Computed properties of Sc3InSi4O14 (C2)

This crystal was modelled from In2Si2O7 (C2/m) by replacing 75% of the In by Sc in an ordered pattern.

We optimised the atoms and lattice with plane-wave PBEsol in VASP, keeping the symmetry. We then ran the hybrid HSEsol (VASP) on the result. For comparison we relaxed it with the machine-learned potential SevenNet-l3i5.

Computing times, on virtual CPUs of a shared server
Method | k-points | One run
PBEsol (VASP) | 4×4×4 | 3.4 min on 6 CPUs
r2SCAN (VASP) | 4×4×4 | 4.7 min on 8 CPUs
HSEsol (VASP) | 2×2×2 | 4.8 min on 16 CPUs
SevenNet-l3i5 | n/a | 2.3 s on 1 CPU
One run is the wall time to compute the 22-atom cell from scratch, at fixed geometry with those k-points, plus any analysis of its bands, orbitals and charges, which differs between methods.

Property | Method and value
Band gap (eV) | PBEsol gives 4.04, HSEsol gives 5.84
Formation energy (eV/atom) | PBEsol gives −3.040, SevenNet-l3i5 gives −2.930
Volume per atom (Å³) | PBEsol gives 11.65, SevenNet-l3i5 gives 11.98
Bulk modulus (GPa) | SevenNet-l3i5 gives 157
Harmonic-mean electron mass (m_e) | PBEsol gives 0.645

In PBEsol the gap is direct in this ordered cell; the valence edge is mainly O p.

At 0 K, SevenNet-l3i5 finds no imaginary vibration at the zone centre.

data_Sc3InSi4O14
_symmetry_space_group_name_H-M 'C2'
_symmetry_Int_Tables_number 5
_cell_length_a 10.22
_cell_length_b 8.541
_cell_length_c 6.529
_cell_angle_alpha 90
_cell_angle_beta 115.93
_cell_angle_gamma 90
loop_
_atom_site_label
_atom_site_fract_x
_atom_site_fract_y
_atom_site_fract_z
O1 0.1084 0.3408 0.3785
O2 0.3939 0.341 0.1299
O3 0.107 0.1572 0.8639
O4 0.1054 0.6575 0.3696
O5 0.2454 0.004 0.2478
O6 0.3607 0.4985 0.4634
O7 0.1405 0.5034 0.0348
Si1 0.2967 0.4993 0.0216
Si2 0.2952 0.0006 0.5202
Sc1 0 0.1883 0.5
Sc2 0 0.6913 0
Sc3 0 0.8087 0.5
In1 0 0.3068 0

Sc has 6 O at 2.08 to 2.19 Å; In has 6 O at 2.11 to 2.24 Å; Si has 4 O at 1.62 to 1.65 Å.